Relaxed structures: MgCd3S2Se2

In MgCd3S2Se2, one S atom in 8 was replaced by Cl or As. All runs used one cell of 32 atoms, in which the atoms and the lattice relaxed.

MgCd3S2Se2 (Fmm2), relaxed in r2SCAN+rVV10:
{"group": "Fmm2", "cell": {"a": 8.376, "b": 8.396, "c": 11.834}, "sites": [["Cd", "4a", 0, 0, 0.2456], ["Cd", "8b", 0.25, 0.25, 0.0061], ["Mg", "4a", 0, 0, 0.7421], ["S", "8d", 0.244, 0, 0.628], ["Se", "8c", 0, 0.2426, 0.872]]}

Cl substituting for S in MgCd3S2Se2 (Fmm2), 1 in 8, relaxed in r2SCAN:
32
Lattice="0 -8.5044 0 -8.4881 4.2522 5.9569 -8.4923 -4.2522 -5.9629" pbc="T T T"
S -10.531 -8.504 -4.438
S -6.419 -8.504 -4.432
S -6.325 -4.252 -4.426
Mg -8.472 -8.504 -3.083
Cd -8.503 -4.252 -3.052
Mg -12.662 -4.252 -3.03
Se -8.511 -6.445 -1.528
Se -12.747 -6.319 -1.536
Se -4.203 -6.319 -1.535
Se -12.747 -2.185 -1.536
Se -4.203 -2.185 -1.535
Se -8.511 -2.06 -1.528
Cd -6.362 -6.181 -0.065
Cd -6.362 -2.323 -0.065
Cd -14.842 -6.378 0.093
Cd -10.633 -6.355 0.068
Cd -2.097 -6.378 0.093
Cd -14.842 -2.127 0.093
Cd -10.633 -2.15 0.068
Cd -2.097 -2.127 0.093
S -10.564 -4.252 1.526
S -10.711 0 1.481
Cl -6.239 0 1.546
S -2.181 0 1.521
S -6.406 -4.252 1.577
Cd -12.744 -4.252 2.905
Mg -8.515 -4.252 2.872
Cd -4.186 -4.252 2.929
Mg -12.75 0 2.866
Cd -8.756 0 3.081
Se -8.465 -2.208 4.44
Se -8.465 2.208 4.44

Cl substituting for S in MgCd3S2Se2 (Fmm2), 1 in 8, relaxed in PBEsol:
32
Lattice="0 -8.4323 0 -8.4283 4.2161 5.9184 -8.4326 -4.2161 -5.9246" pbc="T T T"
S -10.473 -8.432 -4.416
S -6.357 -8.432 -4.412
S -6.297 -4.216 -4.403
Mg -8.412 -8.432 -3.071
Cd -8.443 -4.216 -3.025
Se -8.452 -6.382 -1.508
Se -12.658 -6.274 -1.519
Se -4.169 -6.276 -1.515
Se -12.658 -2.158 -1.519
Se -4.169 -2.156 -1.515
Se -8.452 -2.05 -1.508
Cd -6.314 -6.126 -0.064
Cd -6.314 -2.306 -0.064
Cd -14.735 -6.325 0.094
Cd -10.561 -6.299 0.067
Cd -2.078 -6.324 0.093
Cd -14.735 -2.107 0.094
Cd -10.561 -2.133 0.067
Cd -2.078 -2.108 0.093
S -10.512 -4.216 1.509
S -10.617 0 1.463
Cl -6.229 0 1.523
S -2.146 0 1.507
S -6.344 -4.216 1.566
Mg -8.46 -4.216 2.843
Mg -12.659 0 2.842
Cd -12.658 -4.216 2.89
Cd -4.154 -4.216 2.912
Mg -4.149 0 2.899
Cd -8.693 0 3.064
Se -8.402 -2.184 4.42
Se -8.402 2.184 4.42

Cl substituting for S in MgCd3S2Se2 (Fmm2), 1 in 8, relaxed in r2SCAN+rVV10:
32
Lattice="0 -8.4654 0 -8.4472 4.2327 5.923 -8.4533 -4.2327 -5.9317" pbc="T T T"
S -10.48 -8.465 -4.417
S -6.387 -8.465 -4.408
S -6.298 -4.233 -4.399
Mg -8.432 -8.465 -3.067
Cd -8.468 -4.233 -3.035
Se -8.471 -6.416 -1.519
Se -12.691 -6.289 -1.532
Se -4.183 -6.291 -1.524
Se -12.691 -2.177 -1.532
Se -4.183 -2.174 -1.524
Se -8.471 -2.049 -1.519
Cd -6.332 -6.159 -0.057
Cd -6.332 -2.306 -0.057
Cd -14.772 -6.35 0.093
Cd -10.587 -6.324 0.065
Cd -2.082 -6.348 0.089
Cd -14.772 -2.115 0.093
Cd -10.587 -2.141 0.065
Cd -2.082 -2.117 0.089
S -10.516 -4.233 1.517
S -10.662 0 1.467
Cl -6.225 0 1.533
S -2.172 0 1.51
S -6.372 -4.233 1.572
Cd -12.683 -4.233 2.889
Mg -8.474 -4.233 2.855
Cd -4.161 -4.233 2.912
Mg -12.69 0 2.851
Mg -4.157 0 2.909
Cd -8.702 0 3.047
Se -8.419 -2.196 4.411
Se -8.419 2.196 4.411

As substituting for S in MgCd3S2Se2 (Fmm2), 1 in 8, spin-polarized, relaxed in r2SCAN:
32
Lattice="0 -8.5246 0 -8.4984 4.2623 5.8688 -8.5041 -4.2623 -5.877" pbc="T T T"
S -10.575 -8.525 -4.354
S -6.435 -8.525 -4.365
S -10.566 -4.262 -4.438
Mg -8.498 -8.525 -3.012
Mg -12.543 -4.262 -3.04
Cd -8.446 -4.262 -3.009
Se -8.495 -6.437 -1.5
Se -12.741 -6.315 -1.508
Se -4.277 -6.323 -1.496
Se -12.741 -2.21 -1.508
Se -4.277 -2.202 -1.496
Se -8.495 -2.087 -1.5
Cd -14.894 -6.367 0.039
Cd -14.894 -2.158 0.039
Cd -10.623 -6.375 0.071
Cd -2.133 -6.363 0.054
Cd -6.392 -6.308 0.127
Cd -6.392 -2.216 0.127
Cd -2.133 -2.162 0.054
Cd -10.623 -2.15 0.071
S -14.821 0 1.439
S -10.587 -4.262 1.524
S -10.775 0 1.458
As -6.293 0 1.507
S -6.436 -4.262 1.594
Mg -12.8 0 2.834
Cd -8.597 0 2.753
Cd -12.769 -4.262 2.898
Mg -8.53 -4.262 2.889
Cd -4.231 -4.262 2.917
Se -8.516 -2.149 4.346
Se -8.516 2.149 4.346

As substituting for S in MgCd3S2Se2 (Fmm2), 1 in 8, spin-polarized, relaxed in PBEsol:
32
Lattice="0 -8.3693 0 -8.4306 4.1847 5.9084 -8.4258 -4.1847 -5.9018" pbc="T T T"
S -10.507 -8.369 -4.386
S -6.362 -8.369 -4.389
S -10.485 -4.185 -4.429
Mg -8.432 -8.369 -3.047
Mg -12.45 -4.185 -3.001
Cd -8.379 -4.185 -3.029
Se -8.436 -6.315 -1.5
Se -12.635 -6.234 -1.474
Se -4.228 -6.218 -1.505
Se -4.228 -2.151 -1.505
Se -12.635 -2.135 -1.474
Se -8.436 -2.054 -1.5
Cd -14.771 -6.257 0.054
Cd -10.528 -6.277 0.086
Cd -2.125 -6.263 0.06
Cd -6.333 -6.244 0.078
Cd -14.771 -2.112 0.054
Cd -10.528 -2.092 0.086
Cd -6.333 -2.126 0.078
Cd -2.125 -2.106 0.06
S -10.504 -4.185 1.522
S -6.361 -4.185 1.542
S -14.711 0 1.472
S -10.633 0 1.506
As -6.248 0 1.572
Mg -12.678 0 2.841
Cd -8.485 0 2.839
Cd -12.649 -4.185 2.902
Mg -8.443 -4.185 2.874
Cd -4.21 -4.185 2.908
Se -8.455 -2.13 4.408
Se -8.455 2.13 4.408

As substituting for S in MgCd3S2Se2 (Fmm2), 1 in 8, spin-polarized, relaxed in r2SCAN+rVV10:
32
Lattice="0 -8.4935 0 -8.4702 4.2468 5.8361 -8.4693 -4.2468 -5.8348" pbc="T T T"
S -10.518 -4.247 -4.409
S -10.535 -8.494 -4.315
S -6.409 -8.494 -4.33
Mg -8.463 -8.494 -2.984
Mg -12.49 -4.247 -3.021
Cd -8.407 -4.247 -2.987
Cd -12.685 -8.494 -2.927
Se -8.461 -6.412 -1.484
Se -12.696 -6.287 -1.491
Se -4.261 -6.297 -1.486
Se -12.696 -2.206 -1.491
Se -4.261 -2.196 -1.486
Se -8.461 -2.081 -1.484
Cd -14.841 -6.34 0.046
Cd -14.841 -2.153 0.046
Cd -10.583 -6.349 0.077
Cd -6.365 -6.282 0.133
Cd -2.126 -6.336 0.056
Cd -6.365 -2.212 0.133
Cd -2.126 -2.158 0.056
Cd -10.583 -2.144 0.077
S -14.767 0 1.431
S -10.739 0 1.449
S -10.55 -4.247 1.523
As -6.272 0 1.496
S -6.414 -4.247 1.596
Cd -8.565 0 2.734
Mg -12.754 0 2.818
Cd -12.722 -4.247 2.889
Mg -8.503 -4.247 2.88
Se -8.49 -2.137 4.322
Se -8.49 2.137 4.322
